Relaxed structures: BaCaHf2O6

Hydrostatic pressure was applied to BaCaHf2O6. The atoms and the lattice relaxed at each pressure.

BaCaHf2O6 (I-42m), at 1.5 GPa, relaxed in PBEsol:
{"group": "I-42m", "cell": {"a": 5.69, "c": 8.282}, "sites": [["Ba", "2b", 0, 0, 0.5], ["Ca", "2a", 0, 0, 0], ["Hf", "4d", 0, 0.5, 0.25], ["O", "4c", 0, 0.5, 0], ["O", "8i", 0.1912, 0.1912, 0.772]]}

BaCaHf2O6 (I-42m), at 3 GPa, relaxed in PBEsol:
{"group": "I-42m", "cell": {"a": 5.669, "c": 8.266}, "sites": [["Ba", "2b", 0, 0, 0.5], ["Ca", "2a", 0, 0, 0], ["Hf", "4d", 0, 0.5, 0.25], ["O", "4c", 0, 0.5, 0], ["O", "8i", 0.1903, 0.1903, 0.7723]]}

BaCaHf2O6 (I-42m), at 4.5 GPa, relaxed in PBEsol:
{"group": "I-42m", "cell": {"a": 5.65, "c": 8.251}, "sites": [["Ba", "2b", 0, 0, 0.5], ["Ca", "2a", 0, 0, 0], ["Hf", "4d", 0, 0.5, 0.25], ["O", "4c", 0, 0.5, 0], ["O", "8i", 0.1895, 0.1895, 0.7727]]}
